Relaxed structures: Mg9AgIn2

In Mg9AgIn2, one In atom in 8 was replaced by Sn or Hg. All runs used one cell of 48 atoms, in which the atoms and the lattice relaxed.

Mg9AgIn2 (P4/mmm), relaxed in r2SCAN:
{"group": "P4/mmm", "cell": {"a": 4.391, "c": 13.337}, "sites": [["Ag", "1c", 0.5, 0.5, 0], ["In", "2h", 0.5, 0.5, 0.33], ["Mg", "1a", 0, 0, 0], ["Mg", "2e", 0, 0.5, 0.5], ["Mg", "2g", 0, 0, 0.3293], ["Mg", "4i", 0, 0.5, 0.1582]]}

Mg9AgIn2 (P4/mmm), relaxed in PBEsol:
{"group": "P4/mmm", "cell": {"a": 4.378, "c": 13.306}, "sites": [["Ag", "1c", 0.5, 0.5, 0], ["In", "2h", 0.5, 0.5, 0.3297], ["Mg", "1a", 0, 0, 0], ["Mg", "2e", 0, 0.5, 0.5], ["Mg", "2g", 0, 0, 0.329], ["Mg", "4i", 0, 0.5, 0.1574]]}

Mg9AgIn2 (P4/mmm), relaxed in HSE06:
{"group": "P4/mmm", "cell": {"a": 4.415, "c": 13.431}, "sites": [["Ag", "1c", 0.5, 0.5, 0], ["In", "2h", 0.5, 0.5, 0.3303], ["Mg", "1a", 0, 0, 0], ["Mg", "2e", 0, 0.5, 0.5], ["Mg", "2g", 0, 0, 0.33], ["Mg", "4i", 0, 0.5, 0.1594]]}

Sn substituting for In in Mg9AgIn2 (P4/mmm), 1 in 8, relaxed in r2SCAN:
{"group": "I4mm", "cell": {"a": 8.782, "c": 26.677}, "sites": [["Ag", "2a", 0, 0, 0.2503], ["Ag", "2a", 0, 0, 0.7501], ["Ag", "4b", 0, 0.5, 0.2498], ["In", "2a", 0, 0, 0.0849], ["In", "2a", 0, 0, 0.5847], ["In", "2a", 0, 0, 0.9149], ["In", "4b", 0, 0.5, 0.0855], ["In", "4b", 0, 0.5, 0.4148], ["Mg", "8c", 0.2498, 0.2498, 0.25], ["Mg", "8c", 0.2499, 0.2499, 0.0855], ["Mg", "8c", 0.2499, 0.2499, 0.4146], ["Mg", "8d", 0, 0.2496, 0.171], ["Mg", "8d", 0, 0.2501, 0.9999], ["Mg", "8d", 0, 0.2501, 0.6709], ["Mg", "8d", 0, 0.2502, 0.3289], ["Mg", "8d", 0, 0.2504, 0.8291], ["Mg", "8d", 0, 0.2507, 0.5001], ["Sn", "2a", 0, 0, 0.4149]]}

Sn substituting for In in Mg9AgIn2 (P4/mmm), 1 in 8, relaxed in PBEsol:
{"group": "I4mm", "cell": {"a": 8.757, "c": 26.603}, "sites": [["Ag", "2a", 0, 0, 0.2502], ["Ag", "2a", 0, 0, 0.7501], ["Ag", "4b", 0, 0.5, 0.2499], ["In", "2a", 0, 0, 0.0851], ["In", "2a", 0, 0, 0.5848], ["In", "2a", 0, 0, 0.9148], ["In", "4b", 0, 0.5, 0.0856], ["In", "4b", 0, 0.5, 0.4147], ["Mg", "8c", 0.2499, 0.2499, 0.0856], ["Mg", "8c", 0.2499, 0.2499, 0.25], ["Mg", "8c", 0.2499, 0.2499, 0.9144], ["Mg", "8d", 0, 0.2496, 0.1715], ["Mg", "8d", 0, 0.2501, 0.6714], ["Mg", "8d", 0, 0.2501, 0.9999], ["Mg", "8d", 0, 0.2503, 0.3285], ["Mg", "8d", 0, 0.2503, 0.8287], ["Mg", "8d", 0, 0.2506, 0.5], ["Sn", "2a", 0, 0, 0.4147]]}

Sn substituting for In in Mg9AgIn2 (P4/mmm), 1 in 8, relaxed in HSE06:
{"group": "I4mm", "cell": {"a": 8.83, "c": 26.855}, "sites": [["Ag", "2a", 0, 0, 0.2503], ["Ag", "2a", 0, 0, 0.7502], ["Ag", "4b", 0, 0.5, 0.2498], ["In", "2a", 0, 0, 0.0848], ["In", "2a", 0, 0, 0.5846], ["In", "2a", 0, 0, 0.9151], ["In", "4b", 0, 0.5, 0.0854], ["In", "4b", 0, 0.5, 0.4149], ["Mg", "8c", 0.2495, 0.2495, 0.4149], ["Mg", "8c", 0.2497, 0.2497, 0.25], ["Mg", "8c", 0.2498, 0.2498, 0.0851], ["Mg", "8d", 0, 0.2495, 0.1704], ["Mg", "8d", 0, 0.25, 0.3296], ["Mg", "8d", 0, 0.2502, 0.6704], ["Mg", "8d", 0, 0.2502, 0.9999], ["Mg", "8d", 0, 0.2504, 0.5], ["Mg", "8d", 0, 0.2506, 0.8297], ["Sn", "2a", 0, 0, 0.415]]}

Hg substituting for In in Mg9AgIn2 (P4/mmm), 1 in 8, relaxed in r2SCAN:
{"group": "I4mm", "cell": {"a": 8.771, "c": 26.586}, "sites": [["Ag", "2a", 0, 0, 0.2501], ["Ag", "2a", 0, 0, 0.7502], ["Ag", "4b", 0, 0.5, 0.2502], ["Hg", "2a", 0, 0, 0.4153], ["In", "2a", 0, 0, 0.0848], ["In", "2a", 0, 0, 0.5853], ["In", "2a", 0, 0, 0.915], ["In", "4b", 0, 0.5, 0.0846], ["In", "4b", 0, 0.5, 0.4149], ["Mg", "8c", 0.2472, 0.2472, 0.4147], ["Mg", "8c", 0.2498, 0.2498, 0.2502], ["Mg", "8c", 0.25, 0.25, 0.0851], ["Mg", "8d", 0, 0.2479, 0.3297], ["Mg", "8d", 0, 0.2481, 0.4996], ["Mg", "8d", 0, 0.25, 0.6709], ["Mg", "8d", 0, 0.2501, 0.1707], ["Mg", "8d", 0, 0.2503, 0.9997], ["Mg", "8d", 0, 0.2503, 0.8294]]}

Hg substituting for In in Mg9AgIn2 (P4/mmm), 1 in 8, relaxed in PBEsol:
{"group": "I4mm", "cell": {"a": 8.737, "c": 26.579}, "sites": [["Ag", "2a", 0, 0, 0.2501], ["Ag", "2a", 0, 0, 0.7502], ["Ag", "4b", 0, 0.5, 0.2502], ["Hg", "2a", 0, 0, 0.415], ["In", "2a", 0, 0, 0.0848], ["In", "2a", 0, 0, 0.5854], ["In", "2a", 0, 0, 0.915], ["In", "4b", 0, 0.5, 0.0847], ["In", "4b", 0, 0.5, 0.4148], ["Mg", "8c", 0.2471, 0.2471, 0.4145], ["Mg", "8c", 0.2497, 0.2497, 0.2502], ["Mg", "8c", 0.2498, 0.2498, 0.0852], ["Mg", "8d", 0, 0.248, 0.3293], ["Mg", "8d", 0, 0.2482, 0.4996], ["Mg", "8d", 0, 0.25, 0.1711], ["Mg", "8d", 0, 0.2501, 0.6713], ["Mg", "8d", 0, 0.2502, 0.9997], ["Mg", "8d", 0, 0.2504, 0.829]]}

Hg substituting for In in Mg9AgIn2 (P4/mmm), 1 in 8, relaxed in HSE06:
{"group": "I4mm", "cell": {"a": 8.815, "c": 26.805}, "sites": [["Ag", "2a", 0, 0, 0.2501], ["Ag", "2a", 0, 0, 0.7502], ["Ag", "4b", 0, 0.5, 0.2501], ["Hg", "2a", 0, 0, 0.4153], ["In", "2a", 0, 0, 0.0846], ["In", "2a", 0, 0, 0.5852], ["In", "2a", 0, 0, 0.9153], ["In", "4b", 0, 0.5, 0.0844], ["In", "4b", 0, 0.5, 0.4151], ["Mg", "8c", 0.2476, 0.2476, 0.4151], ["Mg", "8c", 0.2498, 0.2498, 0.2501], ["Mg", "8c", 0.2499, 0.2499, 0.0847], ["Mg", "8d", 0, 0.2482, 0.3302], ["Mg", "8d", 0, 0.2483, 0.4997], ["Mg", "8d", 0, 0.25, 0.17], ["Mg", "8d", 0, 0.2501, 0.6702], ["Mg", "8d", 0, 0.2502, 0.9999], ["Mg", "8d", 0, 0.2503, 0.83]]}
